Crystal record: SrPdRuGe2 (I-4m2)

The starting structure is a calculated one from the Alexandria database (agm005015893).

How was it computed?
Our DFT code relaxed the cell in r2SCAN, with our DFT code's soft PAW datasets, plane waves to 500 eV, Gaussian smearing of 0.1 eV. That geometry also served for the hybrid HSE06 (our DFT code). A copy was also relaxed with PBEsol (our DFT code) and the machine-learned potential PET-MAD-S 1.6.

Computing times, on virtual CPUs of a shared AMD EPYC server
Method | k-points | One run
r2SCAN (our DFT code) | 9×9×9 | 59 s on 1 CPU
r2SCAN (VASP) | 9×9×9 | not given
PBEsol (our DFT code) | 9×9×9 | 39 s on 1 CPU
r2SCAN+SOC (our DFT code) | 9×9×9 | 2.1 min on 1 CPU
rMS-RPBEl (VASP) | 9×9×9 | not given
HSE06 (our DFT code) | 9×9×9 | 66 s on 8 CPUs
PET-MAD-S 1.6 | n/a | under 1 s on 1 CPU
One run is the wall time to compute the 5-atom cell from scratch, at fixed geometry with those k-points, plus any analysis of its bands, orbitals and charges, which differs between methods.

HSE06 tends to make a metal's bands too wide and its moments too large, so a GGA is often nearer to measurement. The density of states is a broadened average over interpolated bands, and can be 20% or more from the value at the Fermi level itself.

Where are the atoms?
The crystal is tetragonal (I-4m2). Its primitive cell in POSCAR format:
SrPdRuGe2
1.0
0 -4.2047 0
-4.2047 0 0
2.1024 -2.1024 -5.4842
Ge Sr Ru Pd
2 1 1 1
Direct
0.3683 0.6317 0.2634
0.6317 0.3683 0.7366
0 0 0
0.25 0.25 0.5
0.75 0.75 0.5

What does the calculation predict?
Property | Method and value
Formation energy (eV/atom) | r2SCAN gives −0.653, PBEsol gives −0.632, PET-MAD-S 1.6 gives −0.642
Volume per atom (Å³) | r2SCAN gives 19.39, PBEsol gives 18.84, PET-MAD-S 1.6 gives 19.43
Bulk modulus (GPa) | PBEsol gives 95, PET-MAD-S 1.6 gives 75
Density of states at E_F (states/eV per atom) | r2SCAN gives 0.31, HSE06 gives 0.23, PBEsol gives 0.35
Shear modulus (GPa) | PBEsol gives 59, PET-MAD-S 1.6 gives 48
Debye temperature from elasticity (K) | PBEsol gives 343, PET-MAD-S 1.6 gives 309

It has no band gap in r2SCAN. It has none in HSE06 either.

What is known of its stability?
At 0 K, PBEsol finds no imaginary vibration at the zone centre.